Orthorhombic Ta2NbCo3Ge2Si from first principles

Ta2NbCo3Ge2Si was built from Ti3Co3Ge2Si (P-62m; itself made from TiCoGe by substitution) by replacing Ti by Nb, then replacing 66.7% of the Nb by Ta in an ordered pattern.

We optimised the atoms and lattice with plane-wave PBEsol in VASP, keeping the symmetry. For comparison we relaxed it with the machine-learned potential SevenNet-l3i5.

Computing times, on virtual CPUs of a shared server
Method | k-points | One run
PBEsol (VASP) | 6×6×8 | 3.9 min on 6 CPUs
SevenNet-l3i5 | n/a | under 1 s on 1 CPU
One run is the wall time to compute the 9-atom cell from scratch, at fixed geometry with those k-points, plus any analysis of its bands, orbitals and charges, which differs between methods.

The density of states is a broadened average over interpolated bands, and can be 20% or more from the value at the Fermi level itself. The spins were started parallel, and another order may lie lower. A review of the runs doubts the density of states, as the average over energy may be far from the value at the Fermi level itself, and can even change the other way.

The crystal is orthorhombic (Amm2). Its primitive cell in extended XYZ format, in Å:
9
Lattice="6.1891 -0.0045 0 -3.0985 5.3667 0 0 0 3.6609" pbc="T T T"
Si -3.09 5.352 1.83
Ta 3.625 -0.001 1.83
Ta 1.28 2.222 1.83
Nb -1.812 3.139 1.83
Co 1.49 0.019 0
Co 2.329 4.081 0
Co -0.733 1.27 0
Ge -0.016 3.574 0
Ge 3.102 1.797 0

Formation energy (eV/atom): PBEsol gives −0.516, SevenNet-l3i5 gives −0.481
Spin moment per atom (μB): PBEsol gives 0.12
Volume per atom (Å³): PBEsol gives 13.50, SevenNet-l3i5 gives 14.01
Bulk modulus (GPa): SevenNet-l3i5 gives 205
Density of states within 0.4 eV of E_F (states/eV per atom): PBEsol gives 0.79

It has no band gap in PBEsol, and the states at the Fermi level are mainly Co d.

At 0 K, SevenNet-l3i5 finds no imaginary vibration in a supercell of 72 atoms.